Relaxed structures: SnSTe

One point defect at a time was put into SnSTe: S vacancy (site 1 of 2); S vacancy (site 2 of 2); Sn-on-Te antisite (3-fold site). The perfect cell has 24 atoms. Its lattice was held, and the atoms relaxed.

A neutral S vacancy (site 1 of 2) in SnSTe (R3m), 24-atom cell, relaxed in r2SCAN:
{"group": "R3m", "cell": {"a": 7.899, "c": 38.315}, "sites": [["S", "3a", 0, 0, 0.1938], ["S", "9b", 0.1802, 0.3604, 0.0181], ["S", "9b", 0.1807, 0.3613, 0.5222], ["Sn", "3a", 0, 0, 0.3124], ["Sn", "3a", 0, 0, 0.8166], ["Sn", "9b", 0.0066, 0.5033, 0.5612], ["Sn", "9b", 0.0096, 0.5048, 0.0562], ["Te", "3a", 0, 0, 0.4406], ["Te", "3a", 0, 0, 0.9431], ["Te", "9b", 0.1793, 0.3585, 0.2709], ["Te", "9b", 0.2119, 0.4238, 0.7727]]}

A neutral S vacancy (site 1 of 2) in SnSTe (R3m), 24-atom cell, relaxed in PBEsol:
{"group": "R3m", "cell": {"a": 7.652, "c": 38.337}, "sites": [["S", "3a", 0, 0, 0.8085], ["S", "9b", 0.0137, 0.5068, 0.3149], ["S", "9b", 0.0174, 0.5087, 0.8123], ["Sn", "3a", 0, 0, 0.1848], ["Sn", "3a", 0, 0, 0.6861], ["Sn", "9b", 0.0019, 0.5009, 0.9435], ["Sn", "9b", 0.1701, 0.3403, 0.7733], ["Te", "3a", 0, 0, 0.0543], ["Te", "3a", 0, 0, 0.559], ["Te", "9b", 0.0484, 0.5242, 0.0615], ["Te", "9b", 0.0774, 0.5387, 0.5601]]}

A neutral S vacancy (site 2 of 2) in SnSTe (R3m), 24-atom cell, relaxed in r2SCAN:
23
Lattice="-3.9493 6.8403 0 3.9493 6.8403 0 3.9493 2.2801 -12.7715" pbc="T T T"
Sn 4.04 6.877 -12.036
Te 3.372 2.326 -10.776
Te 4.54 9.461 -10.629
Te 2.142 12.34 -10.422
Te 1.832 6.081 -10.275
Sn 3.774 4.552 -8.733
Sn 6.072 7.738 -8.521
Sn 2.226 8.244 -8.339
S 4.079 6.878 -7.172
S 2.012 3.065 -7.118
S 0.165 7.025 -7.068
Sn -0.353 8.909 -5.411
Te -0.071 4.539 -4.188
Te -0.097 11.493 -4.119
Te 2.047 7.936 -4.012
Te -2.308 7.729 -3.8
Sn 1.868 3.402 -2.324
Sn -0.002 6.779 -2.285
Sn 1.941 10.325 -2.297
S -0.044 9.16 -0.975
S 1.87 5.559 -0.931
S -0.076 2.512 -0.777
S -1.764 5.658 -0.756

A neutral S vacancy (site 2 of 2) in SnSTe (R3m), 24-atom cell, relaxed in PBEsol:
23
Lattice="-3.8259 6.6266 0 3.8259 6.6266 0 3.8259 2.2089 -12.779" pbc="T T T"
Sn 3.92 6.665 -12.027
Te 3.367 2.204 -10.835
Te 4.39 9.248 -10.569
Te 1.548 5.916 -10.413
Te 2.102 11.754 -10.338
Sn 3.471 4.437 -8.85
Sn 5.839 7.457 -8.516
Sn 2.011 7.993 -8.385
S 3.819 6.537 -7.197
S 1.996 3.079 -7.144
S 0.145 6.689 -7.036
Sn -0.256 8.671 -5.408
Te -0.022 4.401 -4.272
Te 2.283 7.865 -4.127
Te -0.294 11.325 -4.068
Te -2.193 7.301 -3.87
Sn 1.778 3.148 -2.252
Sn 0.231 6.606 -2.265
Sn 1.821 10.176 -2.239
S 0.015 8.844 -0.889
S -0.177 2.36 -0.753
S 1.976 5.307 -0.842
S -1.668 5.649 -0.746

A neutral Sn-on-Te antisite (3-fold site) in SnSTe (R3m), 24-atom cell, relaxed in r2SCAN:
{"group": "R3m", "cell": {"a": 7.899, "c": 38.315}, "sites": [["S", "3a", 0, 0, 0.1899], ["S", "3a", 0, 0, 0.6888], ["S", "9b", 0.1766, 0.3532, 0.0181], ["S", "9b", 0.1807, 0.3613, 0.5187], ["Sn", "3a", 0, 0, 0.3069], ["Sn", "3a", 0, 0, 0.8131], ["Sn", "3a", 0, 0, 0.9857], ["Sn", "9b", 0.1681, 0.3362, 0.8904], ["Sn", "9b", 0.1708, 0.3416, 0.3931], ["Te", "3a", 0, 0, 0.4378], ["Te", "9b", 0.1794, 0.3589, 0.7702], ["Te", "9b", 0.1953, 0.3907, 0.2687]]}

A neutral Sn-on-Te antisite (3-fold site) in SnSTe (R3m), 24-atom cell, relaxed in PBEsol:
{"group": "R3m", "cell": {"a": 7.652, "c": 38.337}, "sites": [["S", "3a", 0, 0, 0.3122], ["S", "3a", 0, 0, 0.8095], ["S", "9b", 0.014, 0.507, 0.8158], ["S", "9b", 0.0154, 0.5077, 0.316], ["Sn", "3a", 0, 0, 0.019], ["Sn", "3a", 0, 0, 0.1872], ["Sn", "3a", 0, 0, 0.6924], ["Sn", "9b", 0.005, 0.5025, 0.9407], ["Sn", "9b", 0.1698, 0.3396, 0.7761], ["Te", "3a", 0, 0, 0.5564], ["Te", "9b", 0.0472, 0.5236, 0.5626], ["Te", "9b", 0.0648, 0.5324, 0.0633]]}
